Relaxed structures: Ge3Si

Films of Ge3Si with (10-10) faces were cut to different thicknesses. Hydrogen caps every broken bond. The in-plane lattice was held at the bulk's, and all atoms relaxed.

The (10-10) surface of Ge3Si (P63mc), 3.4 Å film, hydrogen-capped, relaxed in PBEsol (GPAW):
16
Lattice="3.966 0 0 0 12.9962 0 0 0 18.2432" pbc="T T F"
H 0 1.516 6.531
H 0 4.978 6.516
H 1.983 8.229 7.682
H 1.983 11.292 7.773
Ge 0 2.036 8.003
Ge 0 4.483 7.996
Ge 1.983 1.182 9.101
Si 1.983 5.301 9.052
Ge 1.983 7.68 9.142
Si 1.983 11.8 9.191
Ge 0 8.535 10.24
Ge 0 10.981 10.247
H 1.983 4.793 10.471
H 1.983 1.731 10.561
H 0 8.014 11.712
H 0 11.476 11.727

The (10-10) surface of Ge3Si (P63mc), 6.9 Å film, hydrogen-capped, relaxed in PBEsol (GPAW):
24
Lattice="3.966 0 0 0 12.9962 0 0 0 21.6783" pbc="T T F"
H 0 1.554 6.513
H 0 5.008 6.574
H 1.983 8.204 7.664
H 1.983 11.256 7.764
Ge 0 2.035 8.001
Ge 0 4.488 8.05
Ge 1.983 1.177 9.118
Si 1.983 5.292 9.138
Ge 1.983 7.684 9.141
Si 1.983 11.784 9.179
Ge 0 8.528 10.275
Ge 0 10.998 10.282
Ge 1.983 2.03 11.404
Ge 1.983 4.5 11.396
Ge 0 1.185 12.537
Si 0 5.286 12.499
Si 0 11.79 12.54
Ge 0 7.675 12.56
Ge 1.983 10.986 13.628
Ge 1.983 8.534 13.677
H 0 4.758 13.914
H 0 1.706 14.014
H 1.983 11.506 15.104
H 1.983 8.052 15.166

The (10-10) surface of Ge3Si (P63mc), 10.3 Å film, hydrogen-capped, relaxed in PBEsol (GPAW):
32
Lattice="3.966 0 0 0 12.9962 0 0 0 25.1134" pbc="T T F"
H 0 1.568 6.5
H 0 5.028 6.599
H 1.983 8.174 7.648
H 1.983 11.248 7.78
Ge 0 2.039 7.993
Ge 0 4.489 8.069
Ge 1.983 1.18 9.109
Ge 1.983 7.679 9.134
Si 1.983 5.288 9.162
Si 1.983 11.788 9.19
Ge 0 8.533 10.259
Ge 0 11.001 10.294
Ge 1.983 2.022 11.404
Ge 1.983 4.499 11.428
Ge 0 7.682 12.55
Ge 0 1.184 12.564
Si 0 5.283 12.553
Si 0 11.781 12.561
Ge 1.983 8.52 13.709
Ge 1.983 10.997 13.686
Ge 0 4.503 14.819
Ge 0 2.035 14.854
Si 1.983 5.29 15.923
Ge 1.983 1.181 15.98
Ge 1.983 7.678 16.004
Si 1.983 11.786 15.951
Ge 0 10.987 17.045
Ge 0 8.537 17.12
H 1.983 4.75 17.333
H 1.983 1.676 17.466
H 0 11.526 18.514
H 0 8.066 18.613

The (10-10) surface of Ge3Si (P63mc), 13.7 Å film, hydrogen-capped, relaxed in PBEsol (GPAW):
40
Lattice="3.966 0 0 0 12.9962 0 0 0 28.5485" pbc="T T F"
H 0 1.577 6.493
H 0 5.036 6.613
H 1.983 8.164 7.64
H 1.983 11.236 7.796
Ge 0 2.039 7.988
Ge 0 4.489 8.08
Ge 1.983 1.179 9.103
Ge 1.983 7.679 9.129
Si 1.983 5.288 9.174
Si 1.983 11.787 9.202
Ge 0 8.533 10.254
Ge 0 11.001 10.308
Ge 1.983 2.024 11.398
Ge 1.983 4.499 11.441
Ge 0 7.68 12.545
Ge 0 1.187 12.555
Si 0 5.281 12.57
Si 0 11.785 12.575
Ge 1.983 8.526 13.696
Ge 1.983 11.001 13.702
Ge 0 4.503 14.847
Ge 0 2.027 14.852
Ge 1.983 1.182 16.004
Si 1.983 5.287 15.973
Ge 1.983 7.685 15.994
Si 1.983 11.779 15.979
Ge 0 10.997 17.108
Ge 0 8.522 17.151
Ge 1.983 4.503 18.24
Ge 1.983 2.034 18.294
Si 0 5.289 19.346
Ge 0 1.181 19.419
Ge 0 7.677 19.445
Si 0 11.786 19.375
Ge 1.983 10.987 20.468
Ge 1.983 8.537 20.56
H 0 4.738 20.753
H 0 1.666 20.909
H 1.983 11.534 21.935
H 1.983 8.075 22.056
